Relaxed structures: Na2SO4

One point defect at a time was put into Na2SO4: O vacancy (3-fold site); Na vacancy (4-fold site); Na vacancy (6-fold site). The perfect cell has 28 atoms. Its lattice was held, and the atoms relaxed.

A neutral O vacancy (3-fold site) in Na2SO4 (Cmcm), 28-atom cell, relaxed in PBEsol (VASP):
27
Lattice="-5.6192 0 0 2.8096 -4.4703 6.9513 -2.8096 4.4703 6.9513" pbc="T T T"
O -4.397 0.517 1.795
O -1.222 0.517 1.795
Na -2.81 -0.145 3.474
O 0 -2.052 3.84
S -2.81 3.086 4.996
S 0 -1.304 5.109
O -4.407 -0.431 5.199
O -1.212 -0.431 5.199
Na -2.81 -2.895 5.381
Na -5.619 1.745 5.403
O -2.81 2.128 6.182
O 0 -2.252 6.255
Na -2.81 0.004 6.931
O -2.81 -2.183 7.628
O -5.619 2.295 7.675
Na 0 -1.663 8.512
Na -2.81 2.821 8.455
O -4.408 0.44 8.684
O -1.211 0.44 8.684
S -2.81 -3.087 8.8
S -5.619 1.315 8.789
O -2.81 -2.295 10.047
O -5.619 2.038 10.071
Na -2.81 0.068 10.478
O -4.396 -0.474 12.168
O -1.223 -0.474 12.168
Na -2.81 0.005 13.865

A neutral Na vacancy (4-fold site) in Na2SO4 (Cmcm), 28-atom cell, spin-polarized, relaxed in PBEsol (VASP):
{"group": "Imm2", "cell": {"a": 5.619, "b": 13.903, "c": 8.941}, "sites": [["Na", "2b", 0, 0.5, 0.8045], ["Na", "4d", 0, 0.121, 0.5123], ["Na", "4d", 0, 0.2479, 0.1878], ["Na", "4d", 0, 0.3784, 0.4908], ["O", "4c", 0.2128, 0.5, 0.0407], ["O", "4c", 0.2195, 0, 0.0647], ["O", "4d", 0, 0.0872, 0.2532], ["O", "4d", 0, 0.1642, 0.7577], ["O", "4d", 0, 0.338, 0.754], ["O", "4d", 0, 0.4124, 0.2339], ["O", "8e", 0.2163, 0.2522, 0.9485], ["S", "2a", 0, 0, 0.1568], ["S", "2b", 0, 0.5, 0.1402], ["S", "4d", 0, 0.2514, 0.8507]]}

A neutral Na vacancy (6-fold site) in Na2SO4 (Cmcm), 28-atom cell, spin-polarized, relaxed in PBEsol (VASP):
{"group": "C2", "cell": {"a": 16.529, "b": 5.619, "c": 8.941, "beta": 122.74}, "sites": [["Na", "2b", 0, 0.973, 0.5], ["Na", "4c", 0.1015, 0.4936, 0.3724], ["Na", "4c", 0.1021, 0.9765, 0.9328], ["Na", "4c", 0.2474, 0.4981, 0.2327], ["O", "4c", 0.0546, 0.0305, 0.3148], ["O", "4c", 0.0618, 0.5584, 0.8133], ["O", "4c", 0.1195, 0.254, 0.6974], ["O", "4c", 0.129, 0.7816, 0.1993], ["O", "4c", 0.1311, 0.6759, 0.6464], ["O", "4c", 0.1362, 0.2115, 0.1887], ["O", "4c", 0.2281, 0.0047, 0.473], ["O", "4c", 0.2323, 0.5062, 0.9426], ["S", "4c", 0.1357, 0.4973, 0.7747], ["S", "4c", 0.1379, 0.006, 0.2946]]}
